Relaxed structures: PtNiGe2

Films of PtNiGe2 with (010) faces were cut to different thicknesses. Each has the bulk's composition, and bare surfaces. Indices refer to the conventional cell of the ordered crystal (P21/c). The in-plane lattice was held at the bulk's, and all atoms relaxed.

The (010) surface of PtNiGe2 (P21/c), 5.9 Å film, relaxed in PBEsol:
16
Lattice="5.5541 0 0 -0.0079 7.104 0 0 0 18.079" pbc="T T F"
Ge 1.738 0.699 6.628
Ge 1.003 4.409 6.703
Pt 0.006 2.217 7.606
Ni 2.648 5.807 7.631
Pt 2.711 2.849 7.677
Ni 0.139 6.429 7.826
Ge 4.432 4.46 8.269
Ge 3.843 0.649 8.363
Ge 1.703 6.455 9.716
Ge 1.115 2.644 9.81
Ni 5.407 0.675 10.253
Ni 2.899 1.297 10.448
Pt 2.835 4.255 10.402
Pt 5.541 4.887 10.473
Ge 4.543 2.695 11.376
Ge 3.808 6.405 11.451

The (010) surface of PtNiGe2 (P21/c), 8.9 Å film, relaxed in PBEsol:
24
Lattice="5.5541 0 0 -0.0079 7.104 0 0 0 21.0462" pbc="T T F"
Ge 0.944 0.802 6.572
Ge 1.683 4.533 6.579
Pt 2.706 2.282 7.599
Pt 5.507 3.009 7.564
Ni 5.542 5.893 7.624
Ni 2.66 6.579 7.639
Ge 3.71 4.547 8.337
Ge 4.493 0.782 8.47
Ge 1.3 6.339 9.497
Ge 1.299 2.545 9.637
Ni 2.812 0.845 10.279
Pt 5.428 4.481 10.322
Pt 2.651 4.481 10.724
Ni 0.035 0.845 10.767
Ge 4.076 2.545 11.409
Ge 4.077 6.339 11.549
Ge 1.716 0.782 12.576
Ge 0.933 4.547 12.71
Pt 5.483 2.282 13.447
Ni 2.765 5.893 13.422
Ni 5.437 6.579 13.407
Pt 2.73 3.009 13.482
Ge 3.721 0.802 14.474
Ge 4.46 4.533 14.467

The (010) surface of PtNiGe2 (P21/c), 11.9 Å film, relaxed in PBEsol:
32
Lattice="5.5541 0 0 -0.0079 7.104 0 0 0 24.0134" pbc="T T F"
Ge 0.998 0.924 6.588
Ge 1.732 4.674 6.559
Pt 0.02 3.132 7.481
Ni 2.713 6.667 7.526
Pt 2.753 2.403 7.658
Ni 0.102 6.016 7.777
Ge 3.799 4.653 8.3
Ge 4.5 0.866 8.423
Ge 1.698 6.329 9.545
Ge 1.115 2.55 9.618
Pt 5.537 4.762 10.337
Ni 2.846 1.132 10.367
Ni 0.006 0.59 10.623
Pt 2.783 4.16 10.644
Ge 4.506 2.564 11.418
Ge 3.858 6.32 11.548
Ge 1.688 0.784 12.465
Ge 1.04 4.54 12.595
Pt 2.764 2.944 13.369
Ni 5.541 6.514 13.39
Ni 2.7 5.972 13.647
Pt 0.009 2.342 13.676
Ge 4.431 4.554 14.395
Ge 3.848 0.775 14.469
Ge 1.046 6.238 15.59
Ge 1.747 2.451 15.714
Ni 5.444 1.088 16.236
Pt 2.794 4.701 16.355
Ni 2.833 0.437 16.488
Pt 5.527 3.972 16.533
Ge 4.548 6.18 17.426
Ge 3.814 2.43 17.454

The (010) surface of PtNiGe2 (P21/c), 14.8 Å film, relaxed in PBEsol:
40
Lattice="5.5541 0 0 -0.0079 7.104 0 0 0 26.9806" pbc="T T F"
Ge 0.944 0.898 6.593
Ge 1.668 4.681 6.552
Pt 5.531 3.112 7.428
Ni 2.653 6.638 7.502
Pt 2.702 2.393 7.655
Ni 0.07 6.015 7.853
Ge 3.781 4.635 8.256
Ge 4.414 0.85 8.394
Ge 1.053 2.484 9.574
Ge 1.707 6.264 9.563
Pt 5.515 4.724 10.428
Ni 5.487 0.489 10.505
Ni 2.789 1.101 10.478
Pt 2.77 4.026 10.545
Ge 4.575 2.504 11.415
Ge 3.754 6.249 11.523
Ge 1.346 0.72 12.422
Ge 1.294 4.488 12.593
Pt 2.793 2.571 13.194
Ni 5.422 6.21 13.28
Ni 2.645 6.21 13.701
Pt 0.016 2.571 13.787
Ge 4.071 4.488 14.387
Ge 4.123 0.72 14.558
Ge 0.977 6.249 15.457
Ge 1.798 2.504 15.566
Pt 5.548 4.026 16.435
Ni 2.71 0.489 16.476
Ni 0.012 1.101 16.502
Pt 2.738 4.724 16.553
Ge 3.83 2.484 17.406
Ge 4.485 6.264 17.417
Ge 1.637 0.85 18.586
Ge 1.004 4.635 18.725
Ni 2.847 6.015 19.128
Pt 5.479 2.393 19.325
Ni 5.43 6.638 19.479
Pt 2.754 3.112 19.553
Ge 3.721 0.898 20.387
Ge 4.445 4.681 20.429
